Relaxed structures: TaFeSb

Biaxial strain was applied to TaFeSb in the (111) plane. Positive strain is tensile. Indices refer to the conventional cell of the ordered crystal (F-43m). The atoms and the rest of the lattice relaxed, so that the only stress is the imposed one.

TaFeSb (F-43m), relaxed in r2SCAN (VASP):
{"group": "F-43m", "cell": {"a": 5.916}, "sites": [["Fe", "4d", 0.25, 0.25, 0.75], ["Sb", "4b", 0, 0, 0.5], ["Ta", "4a", 0, 0, 0]]}

TaFeSb (F-43m), relaxed in LDA (GPAW):
{"group": "F-43m", "cell": {"a": 5.833}, "sites": [["Fe", "4d", 0.25, 0.25, 0.75], ["Sb", "4b", 0, 0, 0.5], ["Ta", "4a", 0, 0, 0]]}

TaFeSb (F-43m), relaxed in MS1 (VASP):
{"group": "F-43m", "cell": {"a": 5.886}, "sites": [["Fe", "4c", 0.25, 0.25, 0.25], ["Sb", "4b", 0, 0, 0.5], ["Ta", "4a", 0, 0, 0]]}

TaFeSb (F-43m), relaxed in r2SCAN+rVV10 (VASP):
{"group": "F-43m", "cell": {"a": 5.906}, "sites": [["Fe", "4d", 0.25, 0.25, 0.75], ["Sb", "4b", 0, 0, 0.5], ["Ta", "4a", 0, 0, 0]]}

TaFeSb (F-43m), +0.8% biaxial strain in the (111) plane, relaxed in r2SCAN (VASP):
{"group": "R3m", "cell": {"a": 4.217, "c": 10.176}, "sites": [["Fe", "3a", 0, 0, 0.7506], ["Sb", "3a", 0, 0, 0.4993], ["Ta", "3a", 0, 0, 0.0001]]}

TaFeSb (F-43m), +0.8% biaxial strain in the (111) plane, relaxed in PBEsol (VASP):
{"group": "R3m", "cell": {"a": 4.197, "c": 10.125}, "sites": [["Fe", "3a", 0, 0, 0.7505], ["Sb", "3a", 0, 0, 0.4993], ["Ta", "3a", 0, 0, 0.0002]]}

TaFeSb (F-43m), +0.8% biaxial strain in the (111) plane, relaxed in LDA (GPAW):
{"group": "R3m", "cell": {"a": 4.158, "c": 10.03}, "sites": [["Fe", "3a", 0, 0, 0.7506], ["Sb", "3a", 0, 0, 0.4993], ["Ta", "3a", 0, 0, 0.0002]]}

TaFeSb (F-43m), +0.8% biaxial strain in the (111) plane, relaxed in MS1 (VASP):
{"group": "R3m", "cell": {"a": 4.196, "c": 10.124}, "sites": [["Fe", "3a", 0, 0, 0.7505], ["Sb", "3a", 0, 0, 0.4993], ["Ta", "3a", 0, 0, 0.0001]]}

TaFeSb (F-43m), +0.8% biaxial strain in the (111) plane, relaxed in r2SCAN+rVV10 (VASP):
{"group": "R3m", "cell": {"a": 4.21, "c": 10.157}, "sites": [["Fe", "3a", 0, 0, 0.7505], ["Sb", "3a", 0, 0, 0.4993], ["Ta", "3a", 0, 0, 0.0001]]}

TaFeSb (F-43m), +1.6% biaxial strain in the (111) plane, relaxed in r2SCAN (VASP):
{"group": "R3m", "cell": {"a": 4.251, "c": 10.108}, "sites": [["Fe", "3a", 0, 0, 0.7511], ["Sb", "3a", 0, 0, 0.4987], ["Ta", "3a", 0, 0, 0.0002]]}

TaFeSb (F-43m), +1.6% biaxial strain in the (111) plane, relaxed in PBEsol (VASP):
{"group": "R3m", "cell": {"a": 4.23, "c": 10.055}, "sites": [["Fe", "3a", 0, 0, 0.7511], ["Sb", "3a", 0, 0, 0.4985], ["Ta", "3a", 0, 0, 0.0004]]}

TaFeSb (F-43m), +1.6% biaxial strain in the (111) plane, relaxed in LDA (GPAW):
{"group": "R3m", "cell": {"a": 4.191, "c": 9.961}, "sites": [["Fe", "3a", 0, 0, 0.7511], ["Sb", "3a", 0, 0, 0.4985], ["Ta", "3a", 0, 0, 0.0004]]}

TaFeSb (F-43m), +1.6% biaxial strain in the (111) plane, relaxed in MS1 (VASP):
{"group": "R3m", "cell": {"a": 4.229, "c": 10.057}, "sites": [["Fe", "3a", 0, 0, 0.7511], ["Sb", "3a", 0, 0, 0.4987], ["Ta", "3a", 0, 0, 0.0003]]}

TaFeSb (F-43m), +1.6% biaxial strain in the (111) plane, relaxed in r2SCAN+rVV10 (VASP):
{"group": "R3m", "cell": {"a": 4.243, "c": 10.089}, "sites": [["Fe", "3a", 0, 0, 0.7511], ["Sb", "3a", 0, 0, 0.4986], ["Ta", "3a", 0, 0, 0.0003]]}

TaFeSb (F-43m), +2.4% biaxial strain in the (111) plane, relaxed in r2SCAN (VASP):
{"group": "R3m", "cell": {"a": 4.284, "c": 10.043}, "sites": [["Fe", "3a", 0, 0, 0.7516], ["Sb", "3a", 0, 0, 0.498], ["Ta", "3a", 0, 0, 0.0004]]}

TaFeSb (F-43m), +2.4% biaxial strain in the (111) plane, relaxed in PBEsol (VASP):
{"group": "R3m", "cell": {"a": 4.263, "c": 9.987}, "sites": [["Fe", "3a", 0, 0, 0.7516], ["Sb", "3a", 0, 0, 0.4978], ["Ta", "3a", 0, 0, 0.0006]]}

TaFeSb (F-43m), +2.4% biaxial strain in the (111) plane, relaxed in LDA (GPAW):
{"group": "R3m", "cell": {"a": 4.224, "c": 9.894}, "sites": [["Fe", "3a", 0, 0, 0.7516], ["Sb", "3a", 0, 0, 0.4977], ["Ta", "3a", 0, 0, 0.0006]]}

TaFeSb (F-43m), +2.4% biaxial strain in the (111) plane, relaxed in MS1 (VASP):
{"group": "R3m", "cell": {"a": 4.262, "c": 9.993}, "sites": [["Fe", "3a", 0, 0, 0.7516], ["Sb", "3a", 0, 0, 0.498], ["Ta", "3a", 0, 0, 0.0004]]}

TaFeSb (F-43m), +2.4% biaxial strain in the (111) plane, relaxed in r2SCAN+rVV10 (VASP):
{"group": "R3m", "cell": {"a": 4.277, "c": 10.024}, "sites": [["Fe", "3a", 0, 0, 0.7516], ["Sb", "3a", 0, 0, 0.498], ["Ta", "3a", 0, 0, 0.0004]]}

TaFeSb (F-43m), +2.4% biaxial strain in the (111) plane, other dimensions held, relaxed in r2SCAN (VASP):
{"group": "R3m", "cell": {"a": 4.284, "c": 10.248}, "sites": [["Fe", "3a", 0, 0, 0.751], ["Sb", "3a", 0, 0, 0.499], ["Ta", "3a", 0, 0, 0]]}

TaFeSb (F-43m), +2.4% biaxial strain in the (111) plane, other dimensions held, relaxed in PBEsol (VASP):
{"group": "R3m", "cell": {"a": 4.263, "c": 10.198}, "sites": [["Fe", "3a", 0, 0, 0.7509], ["Sb", "3a", 0, 0, 0.4989], ["Ta", "3a", 0, 0, 0.0001]]}

TaFeSb (F-43m), +2.4% biaxial strain in the (111) plane, other dimensions held, relaxed in LDA (GPAW):
{"group": "R3m", "cell": {"a": 4.224, "c": 10.104}, "sites": [["Fe", "3a", 0, 0, 0.7509], ["Sb", "3a", 0, 0, 0.4989], ["Ta", "3a", 0, 0, 0.0002]]}

TaFeSb (F-43m), +2.4% biaxial strain in the (111) plane, other dimensions held, relaxed in MS1 (VASP):
{"group": "R3m", "cell": {"a": 4.262, "c": 10.196}, "sites": [["Fe", "3a", 0, 0, 0.7509], ["Sb", "3a", 0, 0, 0.499], ["Ta", "3a", 0, 0, 0.0001]]}

TaFeSb (F-43m), +2.4% biaxial strain in the (111) plane, other dimensions held, relaxed in r2SCAN+rVV10 (VASP):
{"group": "R3m", "cell": {"a": 4.277, "c": 10.23}, "sites": [["Fe", "3a", 0, 0, 0.7509], ["Sb", "3a", 0, 0, 0.499], ["Ta", "3a", 0, 0, 0.0001]]}
